Relaxed structures: CaSe

In CaSe, a fraction x of the Ca atoms was replaced by Sr. Every composition used one cell of 12 atoms with 6 of these sites, and the atoms and the lattice relaxed.

CaSe (P63/mmc), relaxed in HSE06 (VASP):
{"group": "P6_3/mmc", "cell": {"a": 4.095, "c": 7.333}, "sites": [["Ca", "2d", "1/3", "2/3", 0.75], ["Se", "2a", 0, 0, 0]]}

SrCa5Se6 (P-62m), relaxed in PBEsol (GPAW):
{"group": "P-62m", "cell": {"a": 7.072, "c": 7.318}, "sites": [["Ca", "2d", "1/3", "2/3", 0.5], ["Ca", "3f", 0, 0.3317, 0], ["Se", "6i", 0, 0.6586, 0.2467], ["Sr", "1b", 0, 0, 0.5]]}

SrCa5Se6 (P-62m), relaxed in r2SCAN (VASP):
{"group": "P-62m", "cell": {"a": 7.158, "c": 7.401}, "sites": [["Ca", "2d", "1/3", "2/3", 0.5], ["Ca", "3f", 0, 0.3322, 0], ["Se", "6i", 0, 0.6589, 0.2468], ["Sr", "1b", 0, 0, 0.5]]}

Sr2CaSe3 (Cmcm), relaxed in PBEsol (GPAW):
{"group": "Cmcm", "cell": {"a": 12.595, "b": 7.267, "c": 7.482}, "sites": [["Ca", "4c", 0, 0.3334, 0.25], ["Se", "4a", 0, 0, 0], ["Se", "8e", 0.159, 0.5, 0], ["Sr", "8g", 0.1676, 0.1652, 0.75]]}

Sr2CaSe3 (Cmcm), relaxed in r2SCAN (VASP):
{"group": "Cmcm", "cell": {"a": 12.749, "b": 7.357, "c": 7.571}, "sites": [["Ca", "4c", 0, 0.334, 0.25], ["Se", "4a", 0, 0, 0], ["Se", "8e", 0.1592, 0.5, 0], ["Sr", "8g", 0.1674, 0.1655, 0.75]]}

Sr5CaSe6 (P-62m), relaxed in PBEsol (GPAW):
{"group": "P-62m", "cell": {"a": 7.331, "c": 7.537}, "sites": [["Ca", "1a", 0, 0, 0], ["Se", "6i", 0, 0.3257, 0.2467], ["Sr", "2c", "1/3", "2/3", 0], ["Sr", "3g", 0, 0.665, 0.5]]}

Sr5CaSe6 (P-62m), relaxed in r2SCAN (VASP):
{"group": "P-62m", "cell": {"a": 7.421, "c": 7.628}, "sites": [["Ca", "1a", 0, 0, 0], ["Se", "6i", 0, 0.3259, 0.2468], ["Sr", "2c", "1/3", "2/3", 0], ["Sr", "3g", 0, 0.6654, 0.5]]}

SrSe (P63/mmc), relaxed in HSE06 (VASP):
{"group": "P6_3/mmc", "cell": {"a": 4.318, "c": 7.663}, "sites": [["Se", "2a", 0, 0, 0], ["Sr", "2c", "1/3", "2/3", 0.25]]}

SrSe (P63/mmc), relaxed in PBEsol (GPAW):
{"group": "P6_3/mmc", "cell": {"a": 4.268, "c": 7.59}, "sites": [["Se", "2a", 0, 0, 0], ["Sr", "2d", "1/3", "2/3", 0.75]]}

SrSe (P63/mmc), relaxed in r2SCAN (VASP):
{"group": "P6_3/mmc", "cell": {"a": 4.321, "c": 7.684}, "sites": [["Se", "2a", 0, 0, 0], ["Sr", "2c", "1/3", "2/3", 0.25]]}
